Relaxed structures: GeSiN2O

One point defect at a time was put into GeSiN2O: O vacancy (next to 2 Si); Ge vacancy; Si-on-Ge antisite. The perfect cell has 40 atoms. Its lattice was held, and the atoms relaxed.

A neutral O vacancy (next to 2 Si) in GeSiN2O (Pmm2), 40-atom cell, relaxed in HSE06:
{"group": "Amm2", "cell": {"a": 9.048, "b": 11.911, "c": 9.599}, "sites": [["Ge", "8f", 0.1833, 0.125, 0.6307], ["Ge", "8f", 0.1875, 0.1233, 0.123], ["N", "4c", 0.2217, 0, 0.5296], ["N", "4c", 0.2521, 0, 0.0283], ["N", "8f", 0.2223, 0.2491, 0.5275], ["N", "8f", 0.2889, 0.125, 0.2902], ["N", "8f", 0.2998, 0.125, 0.789], ["O", "2b", 0.5, 0, 0.422], ["O", "4d", 0, 0.1162, 0.1692], ["O", "4d", 0, 0.1271, 0.692], ["O", "4e", 0.5, 0.2499, 0.4271], ["Si", "4c", 0.326, 0, 0.3782], ["Si", "4c", 0.3569, 0, 0.8731], ["Si", "8f", 0.3278, 0.2493, 0.3776]]}

A neutral O vacancy (next to 2 Si) in GeSiN2O (Pmm2), 40-atom cell, relaxed in PBEsol:
{"group": "Amm2", "cell": {"a": 9.05, "b": 11.934, "c": 9.569}, "sites": [["Ge", "8f", 0.1816, 0.125, 0.63], ["Ge", "8f", 0.1861, 0.1233, 0.1227], ["N", "4c", 0.2169, 0, 0.5266], ["N", "4c", 0.248, 0, 0.0254], ["N", "8f", 0.2173, 0.2492, 0.5245], ["N", "8f", 0.2934, 0.125, 0.2882], ["N", "8f", 0.3029, 0.1252, 0.7865], ["O", "2b", 0.5, 0, 0.4284], ["O", "4d", 0, 0.1162, 0.1788], ["O", "4d", 0, 0.127, 0.6995], ["O", "4e", 0.5, 0.2489, 0.9328], ["Si", "4c", 0.327, 0, 0.3777], ["Si", "4c", 0.3579, 0, 0.8721], ["Si", "8f", 0.3286, 0.2495, 0.377]]}

A neutral O vacancy (next to 2 Si) in GeSiN2O (Pmm2), 40-atom cell, relaxed in r2SCAN:
{"group": "Amm2", "cell": {"a": 9.026, "b": 11.908, "c": 9.557}, "sites": [["Ge", "8f", 0.1822, 0.1251, 0.6303], ["Ge", "8f", 0.1866, 0.1233, 0.1229], ["N", "4c", 0.218, 0, 0.5276], ["N", "4c", 0.2489, 0, 0.0261], ["N", "8f", 0.2186, 0.2492, 0.5254], ["N", "8f", 0.2924, 0.1249, 0.2888], ["N", "8f", 0.3023, 0.1253, 0.7872], ["O", "2b", 0.5, 0, 0.4269], ["O", "4d", 0, 0.1163, 0.1752], ["O", "4d", 0, 0.1272, 0.6969], ["O", "4e", 0.5, 0.2497, 0.9313], ["Si", "4c", 0.3268, 0, 0.3781], ["Si", "4c", 0.3575, 0, 0.8723], ["Si", "8f", 0.3284, 0.2494, 0.3773]]}

A neutral Ge vacancy in GeSiN2O (Pmm2), 40-atom cell, spin-polarized, relaxed in HSE06:
39
Lattice="-5.9556 0 -4.7996 5.9556 0 -4.7996 0 -9.048 0" pbc="T T T"
O -0.016 -4.524 -8.866
Si -0.011 -2.953 -8.453
Si -0.026 -6.091 -8.434
N 1.489 -6.316 -7.602
N -1.491 -2.624 -7.606
N 1.489 -2.631 -7.621
N -1.482 -6.381 -7.517
O 1.489 -0.064 -6.806
O -1.491 -9.04 -6.625
Ge -1.485 -1.637 -6.052
Ge -4.467 -7.4 -5.982
Ge -1.427 -7.412 -5.992
Ge 4.404 -7.412 -5.992
Ge 1.489 -1.667 -6.044
N -2.975 -2.014 -5.098
N 0.001 -2.016 -5.092
N 2.977 -2.016 -5.092
N -2.957 -7.092 -5.028
N -0.046 -7.156 -4.86
N 3.024 -7.156 -4.86
O -2.962 -4.524 -4.066
O 0.006 -4.52 -4.078
O 2.972 -4.52 -4.078
Si -2.967 -2.953 -3.654
Si -2.952 -6.091 -3.634
Si 0.003 -2.951 -3.642
Si 2.975 -2.951 -3.642
Si 0.013 -6.049 -3.539
Si 2.965 -6.049 -3.539
N -1.487 -2.624 -2.806
N 1.489 -2.62 -2.804
N -1.495 -6.381 -2.718
N 1.489 -6.311 -2.664
O -1.487 -9.04 -1.825
O 1.489 -9.032 -1.812
Ge -1.493 -1.637 -1.252
Ge 1.489 -1.636 -1.249
N -0.003 -2.014 -0.298
N -0.021 -7.092 -0.228

A neutral Ge vacancy in GeSiN2O (Pmm2), 40-atom cell, spin-polarized, relaxed in PBEsol:
39
Lattice="-5.9671 0 -4.7847 5.9671 0 -4.7847 0 -9.0504 0" pbc="T T T"
O 0.024 -4.524 -8.825
Si -0.012 -6.111 -8.423
Si -0.001 -2.95 -8.372
N 1.492 -6.359 -7.588
N -1.498 -6.408 -7.543
N -1.498 -2.678 -7.529
N 1.492 -2.598 -7.525
O -1.52 -0.024 -6.685
O 1.492 -8.938 -6.634
Ge -1.417 -7.456 -6.007
Ge 4.4 -7.456 -6.007
Ge -1.487 -1.642 -5.998
Ge 1.492 -1.513 -5.977
N -2.959 -7.104 -5.046
N -2.982 -1.985 -5.023
N 0.004 -1.957 -5.019
N 2.98 -1.957 -5.019
N -0.021 -7.155 -4.915
N 3.005 -7.155 -4.915
O -0.003 -4.519 -4.111
O 2.987 -4.519 -4.111
O -3.008 -4.524 -4.04
Si -2.972 -6.111 -3.638
Si 0.022 -6.063 -3.591
Si 2.962 -6.063 -3.591
Si -2.982 -2.95 -3.587
Si 0.004 -2.958 -3.61
Si 2.98 -2.958 -3.61
N -1.486 -6.408 -2.758
N 1.492 -6.329 -2.703
N -1.486 -2.678 -2.745
N 1.492 -2.672 -2.749
O -1.464 -0.024 -1.9
O 1.492 -0.006 -1.869
Ge 1.492 -7.421 -1.217
Ge -1.497 -1.642 -1.213
Ge 1.492 -1.64 -1.215
N -0.024 -7.104 -0.262
N -0.002 -1.985 -0.239

A neutral Ge vacancy in GeSiN2O (Pmm2), 40-atom cell, spin-polarized, relaxed in r2SCAN:
39
Lattice="-5.9539 0 -4.7785 5.9539 0 -4.7785 0 -9.0264 0" pbc="T T T"
O 0.004 -4.514 -8.836
Si -0.02 -6.083 -8.397
Si -0.009 -2.948 -8.395
N 1.488 -6.31 -7.556
N 1.488 -2.629 -7.552
N -1.488 -6.358 -7.493
N -1.492 -2.651 -7.544
O 1.488 -0.033 -6.798
O -1.503 -9.025 -6.643
Ge -4.465 -7.39 -5.97
Ge -1.423 -7.408 -5.974
Ge 4.4 -7.408 -5.974
Ge -1.485 -1.626 -6.012
Ge 1.488 -1.604 -5.995
N -2.957 -7.094 -5.006
N -2.975 -1.983 -5.044
N 0.001 -1.968 -5.037
N 2.976 -1.968 -5.037
N -0.04 -7.162 -4.848
N 3.017 -7.162 -4.848
O -2.98 -4.514 -4.057
O 0.001 -4.508 -4.101
O 2.976 -4.508 -4.101
Si -2.957 -6.083 -3.618
Si -2.968 -2.948 -3.616
Si 0.003 -2.95 -3.617
Si 2.974 -2.95 -3.617
Si 0.017 -6.035 -3.546
Si 2.96 -6.035 -3.546
N -1.485 -2.651 -2.766
N 1.488 -2.648 -2.767
N -1.489 -6.358 -2.715
N 1.488 -6.28 -2.66
O -1.474 -9.025 -1.865
O 1.488 -9.016 -1.847
Ge -1.492 -1.626 -1.233
Ge 1.488 -1.627 -1.232
N -0.002 -1.983 -0.266
N -0.02 -7.094 -0.227
